BaCoInF7 (C2/c)

The starting structure is that of BaCuInF7 (C2/c), with Cu replaced by Co.

Method
VASP relaxed the atoms and the lattice in PBE+U, with PBE PAW potentials (F, Co, In_d, Ba_sv_GW), a 520 eV cutoff, Gaussian smearing of 0.05 eV, U = 3.32 eV on Co d and 4×4×4 k-points along the computed cell's own vectors. r2SCAN was run once at that geometry, with no U, from the same starting spins. The spins are collinear and spin–orbit coupling is left out, so no moment has an orbital part. An atom's moment is the part within a sphere round it, so the atoms' moments needn't add up to the cell's. In a test, such moments on V to Ni lay typically 0.2 to 0.4 μB from measured ordered moments. In a test, a search of spin orders like the one below ended with antiparallel spins for three in four known antiferromagnets, and with parallel ones for seven in eight ferromagnets.

Computing times, on virtual CPUs of a shared server
Method | k-points | Work | Runs | Total CPU time
PBE+U (VASP) | 4×4×4 | 1 cell of 20 atoms, relaxed | 6 | 27 h
r2SCAN (VASP) | 4×4×4 | 1 cell of 20 atoms, fixed geometry | 1 | 16 h
A total includes any relaxation, mostly from another method's geometry, and further runs for band edges, spin states, other properties or references, whose cells and meshes can differ.

The PBE+U formation energy is against the pure elements, each relaxed by the same method but with no U on Co. It includes the fitted corrections of Wang et al. (2021) that the Materials Project uses: −0.462 eV for each F and −1.638 eV for each Co. In a test on known compounds, such values lay typically 0.05 eV per atom from measured enthalpies, and over 0.18 in one case of ten. It doesn't show whether the crystal is stable against other compounds.

Results
Property | Method and value
Net spin moment of the 20-atom cell | PBE+U gives 0.00 μB, r2SCAN gives 0.00 μB
Formation energy | PBE+U gives −3.099 eV/atom
Volume | PBE+U gives 14.82 Å³ per atom

In PBE+U the state given has antiparallel spins that cancel, and a gap at the computed k-points. Its spins started with sizes of 4 μB on Co. The crystal was first relaxed from a start with parallel spins, and one other pattern of signs was then tried at that geometry. That lay 78 meV per atom of Co below the first state, so it was relaxed in its turn and is the one given. The first had parallel spins, with a net moment of 6.00 μB for this cell. An order that wasn't tried may lie lower. The relaxation kept the symmetry of the atoms and their starting spins. Any distortions of under 0.02 Å were then averaged out.

Structure
The crystal is monoclinic (C2/c). Its 20-atom cell in extended XYZ format, in Å:
20
Lattice="4.8874 -4.8778 -0.0934 4.8874 4.8778 -0.0934 -4.707 0 6.3065" pbc="T T T"
F 1.339 -1.164 1.125
F -1.014 1.164 4.278
F 3.728 1.164 4.995
F 6.082 -1.164 1.842
F 3.711 -3.75 1.483
F 1.357 3.75 4.636
F 5.946 1.093 -0.039
F -0.878 -1.093 6.158
F 3.593 -1.093 3.114
F 1.108 -3.416 3.152
F 3.461 3.416 -0.002
F 1.606 -3.416 6.121
F 1.475 1.093 3.005
F 3.96 3.416 2.968
Co 2.444 -2.439 -0.047
Co 0.09 2.439 3.107
In -2.353 0 3.153
In 0 0 0
Ba 1.357 -1.07 4.636
Ba 3.711 1.07 1.483

Spin moments in μB, in the same order of atoms:
PBE+U: 0.03 −0.03 0.03 −0.03 0.00 0.00 0.04 0.04 −0.04 0.00 0.00 0.00 −0.04 0.00 2.78 −2.78 0.00 0.00 0.00 0.00
r2SCAN: 0.04 −0.04 0.04 −0.04 0.00 0.00 0.05 0.05 −0.05 0.00 0.00 0.00 −0.05 0.00 2.75 −2.75 0.00 0.00 0.00 0.00